Relaxed structures: Hf3Zr2S10

Shear strain was applied to Hf3Zr2S10 between [1-100] and [11-20]. The strain is the decrease of the right angle between them, in hundredths of a radian. Only the atoms relaxed in the strained cells.

Hf3Zr2S10 (P-3m1), +1.5% shear strain between [1-100] and [11-20], relaxed in PBE+D3(BJ) (GPAW):
{"group": "P-1", "cell": {"a": 3.593, "b": 3.616, "c": 28.688, "alpha": 90.0, "beta": 90.0, "gamma": 119.35}, "sites": [["Hf", "1a", 0, 0, 0], ["Hf", "2i", 0, 0, 0.2005], ["S", "2i", 0.3334, 0.6647, 0.5486], ["S", "2i", 0.3334, 0.6648, 0.7489], ["S", "2i", 0.3334, 0.6647, 0.9493], ["S", "2i", 0.3334, 0.6646, 0.3492], ["S", "2i", 0.3334, 0.6647, 0.1498], ["Zr", "2i", 0, 0, 0.4003]]}

Hf3Zr2S10 (P-3m1), +3% shear strain between [1-100] and [11-20], relaxed in PBE+D3(BJ) (GPAW):
{"group": "P-1", "cell": {"a": 3.569, "b": 3.617, "c": 28.688, "alpha": 90.0, "beta": 90.0, "gamma": 118.71}, "sites": [["Hf", "1a", 0, 0, 0], ["Hf", "2i", 0, 0.0001, 0.7995], ["S", "2i", 0.3335, 0.6627, 0.5485], ["S", "2i", 0.3335, 0.6627, 0.1498], ["S", "2i", 0.3335, 0.6629, 0.9493], ["S", "2i", 0.3335, 0.6626, 0.3492], ["S", "2i", 0.3335, 0.663, 0.7489], ["Zr", "2i", 0, 0.9999, 0.4003]]}

Hf3Zr2S10 (P-3m1), +4.5% shear strain between [1-100] and [11-20], relaxed in PBE+D3(BJ) (GPAW):
{"group": "P-1", "cell": {"a": 3.546, "b": 3.617, "c": 28.688, "alpha": 90.0, "beta": 90.0, "gamma": 118.05}, "sites": [["Hf", "1a", 0, 0, 0], ["Hf", "2i", 0.0001, 0.0003, 0.7995], ["S", "2i", 0.3337, 0.6608, 0.5485], ["S", "2i", 0.3337, 0.6607, 0.1498], ["S", "2i", 0.3338, 0.661, 0.9493], ["S", "2i", 0.3338, 0.6606, 0.3493], ["S", "2i", 0.3338, 0.6613, 0.7488], ["Zr", "2i", 0, 0.9999, 0.4004]]}
